Computed properties of La4GeAsSe2 (Imma)

This crystal was derived from La4GeAsSe2 (P2/m) by rearranging the As and Se atoms into a pattern of space group Imma.

Method
Structure relaxed by r2SCAN in the program VASP. Relaxed separately: PBEsol (VASP) and the machine-learned potential SevenNet-0.

Computing times, on virtual CPUs of a shared Intel Xeon server
Method | k-points | One run
r2SCAN (VASP) | 5×5×5 | 18 min on 16 CPUs
PBEsol (VASP) | 5×5×5 | 5.3 min on 16 CPUs
MS-PBEl (VASP) | 5×5×5 | 15 min on 8 CPUs
SevenNet-0 | n/a | under 1 s on 1 CPU
One run is the wall time to compute the 16-atom cell from scratch, at fixed geometry with those k-points, plus any analysis of its bands, orbitals and charges, which differs between methods.

The density of states is a broadened average over interpolated bands, and can be 20% or more from the value at the Fermi level itself. The k-mesh alone can make changes of about 3% in the density of states, so its trend here is hardly resolved.

Properties
Formation energy (eV/atom): r2SCAN gives −1.917, PBEsol gives −1.648, SevenNet-0 gives −1.653
Volume per atom (Å³): r2SCAN gives 29.52, PBEsol gives 28.28, SevenNet-0 gives 29.50
Bulk modulus (GPa): SevenNet-0 gives 63
Density of states within 0.4 eV of E_F (states/eV per atom): r2SCAN gives 0.30, PBEsol gives 0.33

It has no band gap in r2SCAN, and the states at the Fermi level are mainly La d.

Stability
At 0 K, SevenNet-0 finds no imaginary vibration at the zone centre. In r2SCAN another ordering, of space group P2/m, lies 4 meV/atom lower.

Structure
Orthorhombic, Imma (No. 74), with a = 8.742 Å, b = 12.367 Å, c = 8.738 Å
Ge 4d (1/4, 1/4, 3/4)
As 4b (0, 0, 1/2)
Se 4a (0, 0, 0), 4c (1/4, 1/4, 1/4)
La 8g (1/4, 0.0046, 3/4), 4e (0, 1/4, 0.506), 4e (0, 3/4, 0.009)